Crystal record: Fe2CoZn7O10 (P1)

The starting structure is that of MgZn4O5 (P3m1), with Mg replaced by Fe, and the Zn on one of its sites replaced by Co.

VASP relaxed the atoms and the lattice in PBE+U, with PBE PAW potentials (O, Fe_pv, Co, Zn), a 520 eV cutoff, Gaussian smearing of 0.05 eV, U = 5.3 eV on Fe d, U = 3.32 eV on Co d and 8×8×1 k-points along the computed cell's own vectors. r2SCAN was run once at that geometry, with no U, from the same starting spins. The spins are collinear and spin–orbit coupling is left out, so no moment has an orbital part. An atom's moment is the part within a sphere round it, so the atoms' moments needn't add up to the cell's. In a test, such moments on V to Ni lay typically 0.2 to 0.4 μB from measured ordered moments. In a test, a search of spin orders like the one below ended with antiparallel spins for three in four known antiferromagnets, and with parallel ones for seven in eight ferromagnets.

Computing times, on virtual CPUs of a shared Intel Xeon server
Method | k-points | Work | Runs | Total CPU time
PBE+U (VASP) | 8×8×1 | 1 cell of 20 atoms, relaxed | 21 | 21 h
r2SCAN (VASP) | 8×8×1 | 1 cell of 20 atoms, fixed geometry | 1 | 3.8 h
A total includes any relaxation, mostly from another method's geometry, and further runs for band edges, spin states, other properties or references, whose cells and meshes can differ.

The PBE+U formation energy is against the pure elements, each relaxed by the same method but with no U on Fe or Co. It includes the fitted corrections of Wang et al. (2021) that the Materials Project uses: −0.687 eV for each O, −2.256 eV for each Fe and −1.638 eV for each Co. In a test on known compounds, such values lay typically 0.05 eV per atom from measured enthalpies, and over 0.18 in one case of ten. It doesn't show whether the crystal is stable against other compounds.

The crystal is triclinic, P1 (No. 1), with a = 3.299 Å, b = 3.300 Å, c = 26.607 Å, α = 89.5°, β = 89.5°, γ = 60.2°. These and the sites are of the conventional cell, and the computed one has 20 atoms.

Element | Site | Position | Spin moment in PBE+U (μB) | Spin moment in r2SCAN (μB)
O | 1a | 0.9741, 0.0003, 0.8984 | 0.04 | 0.06
O | 1a | 0.9853, 0.0078, 0.6996 | 0.00 | 0.00
O | 1a | 0.9961, 0.0152, 0.5009 | 0.00 | 0.00
O | 1a | 0.0057, 0.0255, 0.3025 | 0.08 | 0.23
O | 1a | 0.0375, 0.9679, 0.0999 | −0.07 | −0.22
O | 1a | 0.6457, 0.6690, 0.7990 | 0.00 | 0.00
O | 1a | 0.6568, 0.6760, 0.6002 | 0.00 | 0.00
O | 1a | 0.6664, 0.6858, 0.4016 | 0.00 | 0.01
O | 1a | 0.6996, 0.6244, 0.1992 | 0.02 | 0.06
O | 1a | 0.6310, 0.6635, 0.9971 | 0.10 | 0.09
Fe | 1a | 0.6738, 0.6924, 0.2762 | 3.72 | 3.73
Fe | 1a | 0.7059, 0.6356, 0.0733 | −3.70 | −3.69
Co | 1a | 0.9663, 0.9989, 0.9734 | 2.68 | 2.60
Zn | 1a | 0.9809, 0.0046, 0.7750 | 0.00 | 0.00
Zn | 1a | 0.9919, 0.0118, 0.5763 | 0.00 | 0.00
Zn | 1a | 0.0018, 0.0211, 0.3776 | 0.01 | 0.01
Zn | 1a | 0.0350, 0.9603, 0.1749 | 0.00 | 0.00
Zn | 1a | 0.6414, 0.6673, 0.8744 | 0.01 | 0.01
Zn | 1a | 0.6522, 0.6750, 0.6756 | 0.00 | 0.00
Zn | 1a | 0.6634, 0.6820, 0.4769 | 0.00 | 0.00

Property | Method and value
Net spin moment of the 20-atom cell | PBE+U gives 3.00 μB, r2SCAN gives 3.00 μB
Formation energy | PBE+U gives −1.654 eV/atom
Volume | PBE+U gives 12.57 Å³ per atom

In PBE+U the state given has antiparallel spins that don't cancel, and a gap at the computed k-points. Its spins started with sizes of 5 μB on Fe and 4 μB on Co. The crystal was first relaxed from a start with parallel spins, and two other patterns of signs were then tried at that geometry. The lower lay 7 meV per atom of Co or Fe below the first state, so it was relaxed in its turn and was taken further. The first had parallel spins, with a net moment of 11.28 μB for this cell. So small a difference leaves the true order open. While the symmetry was kept, the lowest of these states had partly filled d levels and no gap. So it was relaxed again with no symmetry, which lets the d orbitals fill otherwise. That lowered it by 64 meV per atom, and gave the structure and values here. The orders weren't compared again. Any distortions of under 0.02 Å were then averaged out. The crystal started in the space group P3m1 and ended in P1. That change may belong to this one state at 0 K, and need not be seen in a sample.